Relaxed structures: La3In

In La3In, every In atom was replaced by Al, Ga, Tl or Pb. Each began in the structure of La3In, and the atoms and the lattice relaxed within its symmetry.

La3Al (Pm-3m), relaxed in PBE:
{"group": "Pm-3m", "cell": {"a": 4.984}, "sites": [["Al", "1a", 0, 0, 0], ["La", "3c", 0, 0.5, 0.5]]}

La3Tl (Pm-3m), unstable to distortion according to a learned potential, relaxed in PBE:
{"group": "Pm-3m", "cell": {"a": 5.083}, "sites": [["La", "3c", 0, 0.5, 0.5], ["Tl", "1a", 0, 0, 0]]}

La3Pb (Pm-3m), relaxed in PBE:
{"group": "Pm-3m", "cell": {"a": 5.09}, "sites": [["La", "3c", 0, 0.5, 0.5], ["Pb", "1a", 0, 0, 0]]}

La3Al (Pm-3m), held on the lattice of La3In, relaxed in PBE:
{"group": "Pm-3m", "cell": {"a": 5.077}, "sites": [["Al", "1a", 0, 0, 0], ["La", "3c", 0, 0.5, 0.5]]}
